Monoclinic Ti2RhNi8 from first principles

Ti2RhNi8 was modelled from V2RhNi8 (C2/m) by replacing V by Ti.

Method
The geometry is from r2SCAN (500 eV cutoff) under symmetry constraints. Single-point runs followed with the hybrid HSE06. Values from PBEsol and the machine-learned potential MACE-MPA-0 follow a separate relaxation.

Computing times, on virtual CPUs of a shared AMD EPYC server
Method | k-points | One run
r2SCAN | 9×6×9 | 3 min on 1 CPU
PBEsol | 9×6×9 | 2.3 min on 1 CPU
r2SCAN (second run) | 9×6×9 | 84 s on 2 CPUs
HSE06 | 9×6×9 | 89 s on 16 CPUs
MACE-MPA-0 | n/a | under 1 s on 1 CPU
One run is the wall time to compute the 11-atom cell from scratch, at fixed geometry with those k-points, plus any analysis of its bands, orbitals and charges, which differs between methods.

The properties listed below are for a state with no moment on Ni. HSE06 tends to make a metal's bands too wide and its moments too large, so a GGA is often nearer to measurement. The density of states is a broadened average over interpolated bands, and can be 20% or more from the value at the Fermi level itself.

Properties
Formation energy (eV/atom): r2SCAN gives −0.292, PBEsol gives −0.335, MACE-MPA-0 gives −0.321
Volume per atom (Å³): r2SCAN gives 11.50, PBEsol gives 11.38, MACE-MPA-0 gives 11.96
Bulk modulus (GPa): MACE-MPA-0 gives 184
Density of states within 0.4 eV of E_F (states/eV per atom): r2SCAN gives 1.10, HSE06 gives 0.59, PBEsol gives 1.17
Highest phonon at Γ (cm⁻¹): PBEsol gives 279, MACE-MPA-0 gives 239

It has no band gap in r2SCAN, and the states at the Fermi level are mainly Ni d. It has none in HSE06 either.

Stability
At 0 K, PBEsol finds no imaginary vibration at the zone centre.

Structure
The crystal is monoclinic (C2/m). Its primitive cell in extended XYZ format, in Å:
11
Lattice="0 3.5731 0 -1.506 0 5.474 6.4712 -1.7865 -0.0065" pbc="T T T"
Ti 3.449 0 4.46
Ti 1.516 1.787 1.007
Ni 0.466 0 2.532
Ni 4.499 1.787 2.935
Ni 1.009 0 4.903
Ni 3.957 1.787 0.565
Ni 2.979 0 1.974
Ni 1.986 1.787 3.493
Ni 5.412 0 1.537
Ni -0.447 1.787 3.93
Rh 0 0 0